Relaxed structures: TiCoSi

One point defect at a time was put into TiCoSi: Co-on-Si antisite (next to 6 Co and 3 Ti); Ti vacancy; Co vacancy. The perfect cell has 27 atoms. Its lattice was held, and the atoms relaxed.

A neutral Co-on-Si antisite (next to 6 Co and 3 Ti) in TiCoSi (P31m), 27-atom cell, relaxed in PBE:
{"group": "R3m", "cell": {"a": 10.433, "c": 11.144}, "sites": [["Co", "3a", 0, 0, 0.8344], ["Co", "9b", 0.1593, 0.0797, 0.0057], ["Co", "9b", 0.1595, 0.0797, 0.6617], ["Co", "9b", 0.1623, 0.0812, 0.3329], ["Si", "3a", 0, 0, 0.1706], ["Si", "3a", 0, 0, 0.4954], ["Si", "18c", 0.0014, 0.3344, 0.6666], ["Ti", "9b", 0.0448, 0.5224, 0.166], ["Ti", "9b", 0.0474, 0.5237, 0.8334], ["Ti", "9b", 0.0708, 0.5354, 0.5003]]}

A neutral Ti vacancy in TiCoSi (P31m), 27-atom cell, relaxed in PBE:
26
Lattice="-3.0117 -5.2165 -3.7146 -3.0117 5.2165 -3.7146 6.0235 0 -3.7146" pbc="T T T"
Ti 1.297 -2.289 -9.344
Ti -2.601 0 -9.338
Si 0.042 0 -9.301
Ti 1.297 2.289 -9.344
Co -0.704 -1.273 -7.5
Co -4.578 0 -7.466
Co -0.704 1.273 -7.5
Co 2.292 -3.935 -7.426
Si 0.006 -3.455 -7.44
Si 0.006 3.455 -7.44
Co 2.292 3.935 -7.426
Si -2.952 -1.612 -7.347
Co 1.388 0 -7.267
Si -2.952 1.612 -7.347
Ti 1.268 -2.166 -5.572
Si -0.392 0 -5.571
Ti 1.268 2.166 -5.572
Ti -1.644 -2.88 -5.515
Ti 3.481 0 -5.536
Ti -1.644 2.88 -5.515
Si -3.023 -1.615 -3.782
Co 1.45 0 -3.816
Si -3.023 1.615 -3.782
Co -0.691 -1.292 -3.651
Co -0.691 1.292 -3.651
Si 0.083 0 -1.85
